Relaxed structures: W3MoSi8

Biaxial strain was applied to W3MoSi8 in the (010) plane. Positive strain is tensile. Indices refer to the conventional cell of the ordered crystal (Cmmm). On the tetragonal axes of the simpler crystal in which Mo and W aren't told apart, (010) is of the type {001}. The atoms and the rest of the lattice relaxed, so that the only stress is the imposed one.

W3MoSi8 (Cmmm), +1.2% biaxial strain in the (010) plane, relaxed in r2SCAN (VASP):
{"group": "Cmmm", "cell": {"a": 6.504, "b": 15.553, "c": 3.249}, "sites": [["Mo", "2a", 0, 0, 0], ["Si", "4i", 0, 0.1675, 0], ["Si", "4i", 0, 0.3325, 0], ["Si", "8q", 0.2499, 0.0823, 0.5], ["W", "2b", 0, 0.5, 0], ["W", "4f", 0.25, 0.25, 0.5]]}

W3MoSi8 (Cmmm), +1.2% biaxial strain in the (010) plane, relaxed in PBEsol (VASP):
{"group": "Cmmm", "cell": {"a": 6.485, "b": 15.573, "c": 3.238}, "sites": [["Mo", "2a", 0, 0, 0], ["Si", "4i", 0, 0.1673, 0], ["Si", "4i", 0, 0.3327, 0], ["Si", "8q", 0.2496, 0.0824, 0.5], ["W", "2b", 0, 0.5, 0], ["W", "4f", 0.25, 0.25, 0.5]]}

W3MoSi8 (Cmmm), +2.4% biaxial strain in the (010) plane, relaxed in r2SCAN (VASP):
{"group": "Cmmm", "cell": {"a": 6.581, "b": 15.5, "c": 3.287}, "sites": [["Mo", "2a", 0, 0, 0], ["Si", "4i", 0, 0.1676, 0], ["Si", "4i", 0, 0.3324, 0], ["Si", "8q", 0.25, 0.4178, 0.5], ["W", "2b", 0, 0.5, 0], ["W", "4f", 0.25, 0.25, 0.5]]}

W3MoSi8 (Cmmm), +2.4% biaxial strain in the (010) plane, relaxed in PBEsol (VASP):
{"group": "Cmmm", "cell": {"a": 6.562, "b": 15.516, "c": 3.276}, "sites": [["Mo", "2a", 0, 0, 0], ["Si", "4i", 0, 0.1674, 0], ["Si", "4i", 0, 0.3325, 0], ["Si", "8q", 0.2498, 0.0823, 0.5], ["W", "2b", 0, 0.5, 0], ["W", "4f", 0.25, 0.25, 0.5]]}

W3MoSi8 (Cmmm), +3.6% biaxial strain in the (010) plane, relaxed in r2SCAN (VASP):
{"group": "Cmmm", "cell": {"a": 6.658, "b": 15.451, "c": 3.326}, "sites": [["Mo", "2a", 0, 0, 0], ["Si", "4i", 0, 0.1677, 0], ["Si", "4i", 0, 0.3322, 0], ["Si", "8q", 0.2498, 0.4179, 0.5], ["W", "2b", 0, 0.5, 0], ["W", "4f", 0.25, 0.25, 0.5]]}

W3MoSi8 (Cmmm), +3.6% biaxial strain in the (010) plane, relaxed in PBEsol (VASP):
{"group": "Cmmm", "cell": {"a": 6.639, "b": 15.465, "c": 3.314}, "sites": [["Mo", "2a", 0, 0, 0], ["Si", "4i", 0, 0.1675, 0], ["Si", "4i", 0, 0.3324, 0], ["Si", "8q", 0.25, 0.0822, 0.5], ["W", "2b", 0, 0.5, 0], ["W", "4f", 0.25, 0.25, 0.5]]}

W3MoSi8 (Cmmm), +3.6% biaxial strain in the (010) plane, other dimensions held, relaxed in r2SCAN (VASP):
{"group": "Cmmm", "cell": {"a": 6.658, "b": 15.614, "c": 3.326}, "sites": [["Mo", "2a", 0, 0, 0], ["Si", "4i", 0, 0.1679, 0], ["Si", "4i", 0, 0.3321, 0], ["Si", "8q", 0.2498, 0.418, 0.5], ["W", "2b", 0, 0.5, 0], ["W", "4f", 0.25, 0.25, 0.5]]}

W3MoSi8 (Cmmm), +3.6% biaxial strain in the (010) plane, other dimensions held, relaxed in PBEsol (VASP):
{"group": "Cmmm", "cell": {"a": 6.639, "b": 15.637, "c": 3.314}, "sites": [["Mo", "2a", 0, 0, 0], ["Si", "4i", 0, 0.1676, 0], ["Si", "4i", 0, 0.3323, 0], ["Si", "8q", 0.25, 0.0821, 0.5], ["W", "2b", 0, 0.5, 0], ["W", "4f", 0.25, 0.25, 0.5]]}
